Relaxed structures: HfAuAl

Films of HfAuAl with (11-20) faces were cut to different thicknesses. Each has the bulk's composition, and bare surfaces. The in-plane lattice was held at the bulk's, and all atoms relaxed.

The (11-20) surface of HfAuAl (P63/mmc), 4.4 Å film, relaxed in r2SCAN (VASP):
12
Lattice="6.3279 0 0 0 7.6534 0 0 0 15.2231" pbc="T T F"
Al 1.582 1.429 6.198
Al 4.746 6.224 6.198
Au 4.746 1.423 6.418
Au 1.582 6.23 6.418
Hf 0 3.827 6.965
Hf 3.164 3.827 6.965
Hf 0 0 8.258
Hf 3.164 0 8.258
Au 1.582 2.403 8.805
Au 4.746 5.25 8.805
Al 4.746 2.398 9.025
Al 1.582 5.256 9.025

The (11-20) surface of HfAuAl (P63/mmc), 4.4 Å film, relaxed in PBEsol (VASP):
12
Lattice="6.1429 0 0 0 7.7009 0 0 0 15.2231" pbc="T T F"
Al 1.536 1.41 6.201
Al 4.607 6.291 6.201
Au 4.607 1.429 6.412
Au 1.536 6.272 6.412
Hf 0 3.85 6.921
Hf 3.071 3.85 6.921
Hf 0 0 8.302
Hf 3.071 0 8.302
Au 1.536 2.422 8.811
Au 4.607 5.279 8.811
Al 4.607 2.441 9.022
Al 1.536 5.26 9.022

The (11-20) surface of HfAuAl (P63/mmc), 6.7 Å film, relaxed in r2SCAN (VASP):
18
Lattice="6.3279 0 0 0 7.6534 0 0 0 17.4462" pbc="T T F"
Al 1.582 1.3 6.329
Al 4.746 6.354 6.329
Au 4.746 1.317 6.511
Au 1.582 6.336 6.511
Hf 0 3.827 6.6
Hf 3.164 3.827 6.6
Hf 0 0 8.723
Hf 3.164 0 8.723
Au 1.582 2.47 8.723
Al 4.746 2.564 8.723
Al 1.582 5.089 8.723
Au 4.746 5.183 8.723
Hf 0 3.827 10.846
Hf 3.164 3.827 10.846
Au 4.746 1.317 10.935
Au 1.582 6.336 10.935
Al 1.582 1.3 11.117
Al 4.746 6.354 11.117

The (11-20) surface of HfAuAl (P63/mmc), 6.7 Å film, relaxed in PBEsol (VASP):
18
Lattice="6.1429 0 0 0 7.7009 0 0 0 17.4462" pbc="T T F"
Al 1.536 1.3 6.303
Al 4.607 6.401 6.303
Au 4.607 1.319 6.512
Au 1.536 6.382 6.512
Hf 0 3.85 6.576
Hf 3.071 3.85 6.576
Hf 0 0 8.723
Hf 3.071 0 8.723
Au 1.536 2.478 8.723
Al 4.607 2.596 8.723
Al 1.536 5.105 8.723
Au 4.607 5.223 8.723
Au 4.607 1.319 10.934
Hf 0 3.85 10.87
Hf 3.071 3.85 10.87
Au 1.536 6.382 10.934
Al 1.536 1.3 11.143
Al 4.607 6.401 11.143

The (11-20) surface of HfAuAl (P63/mmc), 8.9 Å film, relaxed in r2SCAN (VASP):
24
Lattice="6.3279 0 0 0 7.6534 0 0 0 19.6693" pbc="T T F"
Al 1.582 1.336 6.313
Al 4.746 6.318 6.313
Au 4.746 1.349 6.531
Au 1.582 6.305 6.531
Hf 0 3.827 6.596
Hf 3.164 3.827 6.596
Hf 0 0 8.589
Hf 3.164 0 8.589
Au 1.582 2.531 8.725
Au 4.746 5.123 8.725
Al 4.746 2.585 8.797
Al 1.582 5.068 8.797
Al 1.582 1.242 10.872
Au 4.746 1.296 10.944
Au 1.582 6.358 10.944
Al 4.746 6.412 10.872
Hf 0 3.827 11.081
Hf 3.164 3.827 11.081
Hf 0 0 13.074
Hf 3.164 0 13.074
Au 1.582 2.478 13.138
Au 4.746 5.175 13.138
Al 4.746 2.491 13.356
Al 1.582 5.163 13.356

The (11-20) surface of HfAuAl (P63/mmc), 8.9 Å film, relaxed in PBEsol (VASP):
24
Lattice="6.1429 0 0 0 7.7009 0 0 0 19.6693" pbc="T T F"
Al 1.536 1.338 6.285
Al 4.607 6.363 6.285
Au 4.607 1.343 6.508
Au 1.536 6.358 6.508
Hf 0 3.85 6.577
Hf 3.071 3.85 6.577
Hf 0 0 8.572
Hf 3.071 0 8.572
Au 1.536 2.539 8.732
Au 4.607 5.162 8.732
Al 4.607 2.608 8.783
Al 1.536 5.093 8.783
Al 1.536 1.242 10.886
Au 4.607 1.311 10.938
Au 1.536 6.39 10.938
Al 4.607 6.459 10.886
Hf 0 3.85 11.097
Hf 3.071 3.85 11.097
Hf 0 0 13.092
Hf 3.071 0 13.092
Au 1.536 2.507 13.162
Au 4.607 5.194 13.162
Al 4.607 2.512 13.384
Al 1.536 5.189 13.384
